Relaxed structures: Ga4PN3

Biaxial strain was applied to Ga4PN3 in the (111) plane. Positive strain is tensile. The atoms and the rest of the lattice relaxed, so that the only stress is the imposed one.

Ga4PN3 (P-43m), -2% biaxial strain in the (111) plane, relaxed in PBEsol (VASP):
{"group": "R3m", "cell": {"a": 6.572, "c": 8.3}, "sites": [["Ga", "3a", 0, 0, 0.48], ["Ga", "9b", 0.1793, 0.3585, 0.8422], ["N", "9b", 0.0005, 0.5003, 0.7491], ["P", "3a", 0, 0, 0.746]]}

Ga4PN3 (P-43m), -1% biaxial strain in the (111) plane, relaxed in PBEsol (VASP):
{"group": "R3m", "cell": {"a": 6.639, "c": 8.257}, "sites": [["Ga", "3a", 0, 0, 0.4802], ["Ga", "9b", 0.1795, 0.359, 0.841], ["N", "9b", 0.0002, 0.5001, 0.7496], ["P", "3a", 0, 0, 0.748]]}

Ga4PN3 (P-43m), +1% biaxial strain in the (111) plane, relaxed in PBEsol (VASP):
{"group": "R3m", "cell": {"a": 6.773, "c": 8.17}, "sites": [["Ga", "3a", 0, 0, 0.0195], ["Ga", "9b", 0.0264, 0.5132, 0.9946], ["N", "9b", 0.0001, 0.5001, 0.7496], ["P", "3a", 0, 0, 0.7481]]}

Ga4PN3 (P-43m), +2% biaxial strain in the (111) plane, relaxed in PBEsol (VASP):
{"group": "R3m", "cell": {"a": 6.84, "c": 8.132}, "sites": [["Ga", "3a", 0, 0, 0.0194], ["Ga", "9b", 0.0266, 0.5133, 0.9955], ["N", "9b", 0.0002, 0.5001, 0.7493], ["P", "3a", 0, 0, 0.7464]]}

Ga4PN3 (P-43m), +2% biaxial strain in the (111) plane, other dimensions held, relaxed in PBEsol (VASP):
{"group": "R3m", "cell": {"a": 6.84, "c": 8.213}, "sites": [["Ga", "3a", 0, 0, 0.0193], ["Ga", "9b", 0.0262, 0.5131, 0.9948], ["N", "9b", 0.0001, 0.5, 0.7495], ["P", "3a", 0, 0, 0.7477]]}
